Relaxed structures: Sc2SiS

In Sc2SiS, one Si atom in 8 was replaced by Ge or As. All runs used one cell of 32 atoms, in which the atoms and the lattice relaxed.

Ge substituting for Si in Sc2SiS (Cmcm), 1 in 8, relaxed in r2SCAN:
32
Lattice="-7.6296 0 0 3.8148 0 -7.4117 -1.9074 -10.1671 3.7059" pbc="T T T"
Ge 1.907 -0.903 -6.485
Si -1.907 -0.841 -6.485
Sc -3.813 -6.543 -4.63
Sc -0.002 -6.541 -4.633
S -3.815 -3.894 -4.634
S 0 -3.893 -4.634
Sc -3.803 -1.346 -4.618
Sc -0.012 -1.345 -4.617
Sc -5.726 -8.819 -2.779
Sc -1.903 -8.819 -2.78
S -5.721 -6.269 -2.78
S -1.908 -6.269 -2.778
Sc -5.722 -3.614 -2.781
Sc -1.908 -3.614 -2.778
Si -5.722 -0.836 -2.786
Si -1.908 -0.836 -2.773
Si -3.815 -9.323 -0.93
Si 0.001 -9.299 -0.908
Sc -3.817 -6.543 -0.929
Sc 0.002 -6.541 -0.926
S -3.815 -3.894 -0.925
S 0 -3.893 -0.925
Sc -3.827 -1.346 -0.941
Sc 0.012 -1.345 -0.941
Sc -5.722 -8.815 0.926
Sc -1.907 -8.82 0.926
S -5.722 -6.267 0.926
S -1.907 -6.285 0.926
Sc -1.907 -3.679 0.926
Sc -5.722 -3.62 0.926
Si -7.629 -9.323 2.783
Si -3.815 -9.299 2.761

Ge substituting for Si in Sc2SiS (Cmcm), 1 in 8, relaxed in PBEsol:
32
Lattice="-7.5559 0 0 3.778 0 -7.3384 -1.889 -10.0468 3.6692" pbc="T T T"
Ge 1.889 -0.889 -6.421
Si -1.889 -0.831 -6.421
Sc -3.777 -6.421 -4.586
Sc -0.001 -6.419 -4.588
S -3.778 -3.844 -4.587
S 0 -3.843 -4.587
Sc -3.766 -1.34 -4.574
Sc -0.012 -1.34 -4.573
Sc -5.67 -8.702 -2.752
Sc -1.886 -8.702 -2.752
S -5.666 -6.198 -2.752
S -1.89 -6.198 -2.752
Sc -5.666 -3.617 -2.754
Si -5.666 -0.827 -2.758
Sc -1.89 -3.617 -2.75
Si -1.89 -0.827 -2.745
Si -3.779 -9.213 -0.92
Si 0.001 -9.19 -0.902
Sc -3.779 -6.421 -0.918
Sc 0.001 -6.419 -0.916
S -3.778 -3.844 -0.916
S 0 -3.843 -0.917
Sc -3.79 -1.34 -0.93
Sc 0.012 -1.34 -0.931
Sc -5.667 -8.701 0.917
Sc -1.889 -8.708 0.917
S -5.667 -6.197 0.917
S -1.889 -6.217 0.917
Sc -1.889 -3.675 0.917
Sc -5.667 -3.62 0.917
Si -3.779 -9.19 2.736
Si -7.555 -9.213 2.755

As substituting for Si in Sc2SiS (Cmcm), 1 in 8, relaxed in r2SCAN:
32
Lattice="-7.5863 0 -0.0002 3.793 0 -7.4311 -1.8965 -10.1982 3.7155" pbc="T T T"
As 1.896 -1.004 -6.502
Si -1.897 -0.845 -6.502
Sc -0.001 -6.554 -4.651
Sc -3.792 -6.573 -4.631
S -3.798 -3.907 -4.641
S 0.005 -3.901 -4.642
Sc -3.802 -1.349 -4.636
Sc 0.009 -1.346 -4.637
Sc -5.726 -8.868 -2.786
Sc -1.861 -8.868 -2.788
S -5.692 -6.298 -2.788
S -1.895 -6.298 -2.786
Sc -5.691 -3.618 -2.773
Sc -1.895 -3.618 -2.801
Si -5.689 -0.829 -2.78
Si -1.898 -0.829 -2.794
Si -3.794 -9.355 -0.946
Si 0.001 -9.27 -0.865
Sc -3.794 -6.573 -0.942
Sc 0.001 -6.554 -0.922
S -3.788 -3.907 -0.933
S -0.005 -3.901 -0.931
Sc -3.785 -1.349 -0.937
Sc -0.009 -1.346 -0.937
Sc -5.69 -8.829 0.929
Sc -1.897 -8.841 0.929
S -5.69 -6.274 0.929
S -1.897 -6.307 0.929
Sc -1.897 -3.72 0.929
Sc -5.69 -3.617 0.929
Si -3.794 -9.27 2.722
Si -7.585 -9.355 2.803

As substituting for Si in Sc2SiS (Cmcm), 1 in 8, relaxed in PBEsol:
32
Lattice="-7.5113 0 -0.0002 3.7555 0 -7.352 -1.8777 -10.0772 3.676" pbc="T T T"
As 1.878 -0.96 -6.433
Si -1.878 -0.837 -6.433
Sc -3.756 -6.46 -4.584
Sc 0 -6.447 -4.599
S -3.76 -3.861 -4.592
S 0.005 -3.856 -4.593
Sc -3.763 -1.345 -4.589
Sc 0.007 -1.342 -4.589
Sc -5.663 -8.749 -2.756
Sc -1.849 -8.749 -2.758
S -5.635 -6.223 -2.757
S -1.877 -6.223 -2.757
Sc -1.877 -3.616 -2.769
Si -5.632 -0.823 -2.752
Si -1.879 -0.823 -2.762
Sc -5.634 -3.616 -2.746
Si -3.756 -9.242 -0.932
Si 0.001 -9.17 -0.866
Sc -3.756 -6.46 -0.93
Sc 0 -6.447 -0.915
S -3.751 -3.861 -0.922
S -0.005 -3.856 -0.921
Sc -3.748 -1.345 -0.925
Sc -0.007 -1.342 -0.925
Sc -5.633 -8.717 0.919
Sc -1.878 -8.728 0.919
S -5.633 -6.202 0.919
S -1.878 -6.231 0.919
Sc -1.878 -3.685 0.919
Sc -5.633 -3.607 0.919
Si -3.757 -9.17 2.704
Si -7.51 -9.242 2.77
